Relaxed structures: KInO2

Biaxial strain was applied to KInO2 in the (11-20) plane. Positive strain is tensile. Indices refer to the conventional cell of the ordered crystal (P63/mmc). The atoms and the rest of the lattice relaxed, so that the only stress is the imposed one.

KInO2 (P63/mmc), relaxed in N12 (VASP):
{"group": "P6_3/mmc", "cell": {"a": 3.302, "c": 12.155}, "sites": [["In", "2a", 0, 0, 0], ["K", "2c", "1/3", "2/3", 0.25], ["O", "4f", "1/3", "2/3", 0.5929]]}

KInO2 (P63/mmc), relaxed in LDA (SIESTA):
{"group": "P6_3/mmc", "cell": {"a": 3.285, "c": 11.923}, "sites": [["In", "2a", 0, 0, 0], ["K", "2c", "1/3", "2/3", 0.25], ["O", "4f", "1/3", "2/3", 0.5957]]}

KInO2 (P63/mmc), -1% biaxial strain in the (11-20) plane, relaxed in r2SCAN (our DFT code):
{"group": "Cmcm", "cell": {"a": 3.327, "b": 5.668, "c": 12.105}, "sites": [["In", "4a", 0, 0, 0], ["K", "4c", 0, 0.3319, 0.75], ["O", "8f", 0, 0.3332, 0.0936]]}

KInO2 (P63/mmc), -1% biaxial strain in the (11-20) plane, relaxed in PBEsol (our DFT code):
{"group": "Cmcm", "cell": {"a": 3.328, "b": 5.669, "c": 12.02}, "sites": [["In", "4a", 0, 0, 0], ["K", "4c", 0, 0.332, 0.75], ["O", "8f", 0, 0.3332, 0.0946]]}

KInO2 (P63/mmc), -1% biaxial strain in the (11-20) plane, relaxed in N12 (VASP):
{"group": "Cmcm", "cell": {"a": 3.323, "b": 5.662, "c": 12.034}, "sites": [["In", "4a", 0, 0, 0], ["K", "4c", 0, 0.3316, 0.75], ["O", "8f", 0, 0.3333, 0.0934]]}

KInO2 (P63/mmc), -1% biaxial strain in the (11-20) plane, relaxed in r2SCAN+D4 (our DFT code):
{"group": "Cmcm", "cell": {"a": 3.32, "b": 5.655, "c": 12.066}, "sites": [["In", "4a", 0, 0, 0], ["K", "4c", 0, 0.3318, 0.75], ["O", "8f", 0, 0.3333, 0.0939]]}

KInO2 (P63/mmc), -1% biaxial strain in the (11-20) plane, relaxed in HSE06 (our DFT code):
{"group": "Cmcm", "cell": {"a": 3.325, "b": 5.666, "c": 12.122}, "sites": [["In", "4a", 0, 0, 0], ["K", "4c", 0, 0.3322, 0.75], ["O", "8f", 0, 0.3331, 0.0928]]}

KInO2 (P63/mmc), -1% biaxial strain in the (11-20) plane, relaxed in LDA (SIESTA):
{"group": "Cmcm", "cell": {"a": 3.308, "b": 5.633, "c": 11.803}, "sites": [["In", "4a", 0, 0, 0], ["K", "4c", 0, 0.3316, 0.75], ["O", "8f", 0, 0.3336, 0.0962]]}

KInO2 (P63/mmc), +1% biaxial strain in the (11-20) plane, relaxed in r2SCAN (our DFT code):
{"group": "Cmcm", "cell": {"a": 3.286, "b": 5.783, "c": 12.35}, "sites": [["In", "4a", 0, 0, 0], ["K", "4c", 0, 0.3341, 0.25], ["O", "8f", 0, 0.3337, 0.5924]]}

KInO2 (P63/mmc), +1% biaxial strain in the (11-20) plane, relaxed in PBEsol (our DFT code):
{"group": "Cmcm", "cell": {"a": 3.286, "b": 5.784, "c": 12.263}, "sites": [["In", "4a", 0, 0, 0], ["K", "4c", 0, 0.3341, 0.25], ["O", "8f", 0, 0.3337, 0.5934]]}

KInO2 (P63/mmc), +1% biaxial strain in the (11-20) plane, relaxed in N12 (VASP):
{"group": "Cmcm", "cell": {"a": 3.282, "b": 5.777, "c": 12.277}, "sites": [["In", "4a", 0, 0, 0], ["K", "4c", 0, 0.334, 0.25], ["O", "8f", 0, 0.3337, 0.5923]]}

KInO2 (P63/mmc), +1% biaxial strain in the (11-20) plane, relaxed in r2SCAN+D4 (our DFT code):
{"group": "Cmcm", "cell": {"a": 3.278, "b": 5.769, "c": 12.31}, "sites": [["In", "4a", 0, 0, 0], ["K", "4c", 0, 0.3343, 0.25], ["O", "8f", 0, 0.3336, 0.5928]]}

KInO2 (P63/mmc), +1% biaxial strain in the (11-20) plane, relaxed in HSE06 (our DFT code):
{"group": "Cmcm", "cell": {"a": 3.285, "b": 5.78, "c": 12.366}, "sites": [["In", "4a", 0, 0, 0], ["K", "4c", 0, 0.3338, 0.25], ["O", "8f", 0, 0.3338, 0.5916]]}

KInO2 (P63/mmc), +1% biaxial strain in the (11-20) plane, relaxed in LDA (SIESTA):
{"group": "Cmcm", "cell": {"a": 3.264, "b": 5.747, "c": 12.042}, "sites": [["In", "4a", 0, 0, 0], ["K", "4c", 0, 0.3346, 0.25], ["O", "8f", 0, 0.3333, 0.5952]]}

KInO2 (P63/mmc), +2% biaxial strain in the (11-20) plane, relaxed in r2SCAN (our DFT code):
{"group": "Cmcm", "cell": {"a": 3.267, "b": 5.84, "c": 12.472}, "sites": [["In", "4a", 0, 0, 0], ["K", "4c", 0, 0.3343, 0.25], ["O", "8f", 0, 0.3342, 0.5919]]}

KInO2 (P63/mmc), +2% biaxial strain in the (11-20) plane, relaxed in PBEsol (our DFT code):
{"group": "Cmcm", "cell": {"a": 3.268, "b": 5.841, "c": 12.384}, "sites": [["In", "4a", 0, 0, 0], ["K", "4c", 0, 0.3341, 0.25], ["O", "8f", 0, 0.3342, 0.5929]]}

KInO2 (P63/mmc), +2% biaxial strain in the (11-20) plane, relaxed in N12 (VASP):
{"group": "Cmcm", "cell": {"a": 3.265, "b": 5.834, "c": 12.398}, "sites": [["In", "4a", 0, 0, 0], ["K", "4c", 0, 0.334, 0.25], ["O", "8f", 0, 0.3344, 0.5918]]}

KInO2 (P63/mmc), +2% biaxial strain in the (11-20) plane, relaxed in r2SCAN+D4 (our DFT code):
{"group": "Cmcm", "cell": {"a": 3.26, "b": 5.827, "c": 12.431}, "sites": [["In", "4a", 0, 0, 0], ["K", "4c", 0, 0.3346, 0.25], ["O", "8f", 0, 0.3341, 0.5922]]}

KInO2 (P63/mmc), +2% biaxial strain in the (11-20) plane, relaxed in HSE06 (our DFT code):
{"group": "Cmcm", "cell": {"a": 3.267, "b": 5.838, "c": 12.489}, "sites": [["In", "4a", 0, 0, 0], ["K", "4c", 0, 0.3336, 0.25], ["O", "8f", 0, 0.3346, 0.591]]}

KInO2 (P63/mmc), +2% biaxial strain in the (11-20) plane, relaxed in LDA (SIESTA):
{"group": "Cmcm", "cell": {"a": 3.245, "b": 5.804, "c": 12.161}, "sites": [["In", "4a", 0, 0, 0], ["K", "4c", 0, 0.335, 0.25], ["O", "8f", 0, 0.3335, 0.5947]]}

KInO2 (P63/mmc), +2% biaxial strain in the (11-20) plane, other dimensions held, relaxed in r2SCAN (our DFT code):
{"group": "Cmcm", "cell": {"a": 3.306, "b": 5.84, "c": 12.472}, "sites": [["In", "4a", 0, 0, 0], ["K", "4c", 0, 0.3337, 0.25], ["O", "8f", 0, 0.3341, 0.5914]]}

KInO2 (P63/mmc), +2% biaxial strain in the (11-20) plane, other dimensions held, relaxed in PBEsol (our DFT code):
{"group": "Cmcm", "cell": {"a": 3.306, "b": 5.841, "c": 12.384}, "sites": [["In", "4a", 0, 0, 0], ["K", "4c", 0, 0.3335, 0.25], ["O", "8f", 0, 0.3341, 0.5924]]}

KInO2 (P63/mmc), +2% biaxial strain in the (11-20) plane, other dimensions held, relaxed in N12 (VASP):
{"group": "Cmcm", "cell": {"a": 3.302, "b": 5.834, "c": 12.398}, "sites": [["In", "4a", 0, 0, 0], ["K", "4c", 0, 0.3336, 0.25], ["O", "8f", 0, 0.3342, 0.5913]]}

KInO2 (P63/mmc), +2% biaxial strain in the (11-20) plane, other dimensions held, relaxed in r2SCAN+D4 (our DFT code):
{"group": "Cmcm", "cell": {"a": 3.298, "b": 5.827, "c": 12.431}, "sites": [["In", "4a", 0, 0, 0], ["K", "4c", 0, 0.3338, 0.25], ["O", "8f", 0, 0.334, 0.5918]]}

KInO2 (P63/mmc), +2% biaxial strain in the (11-20) plane, other dimensions held, relaxed in HSE06 (our DFT code):
{"group": "Cmcm", "cell": {"a": 3.304, "b": 5.838, "c": 12.489}, "sites": [["In", "4a", 0, 0, 0], ["K", "4c", 0, 0.3332, 0.25], ["O", "8f", 0, 0.3343, 0.5906]]}

KInO2 (P63/mmc), +2% biaxial strain in the (11-20) plane, other dimensions held, relaxed in LDA (SIESTA):
{"group": "Cmcm", "cell": {"a": 3.285, "b": 5.804, "c": 12.161}, "sites": [["In", "4a", 0, 0, 0], ["K", "4c", 0, 0.3341, 0.25], ["O", "8f", 0, 0.3336, 0.5942]]}
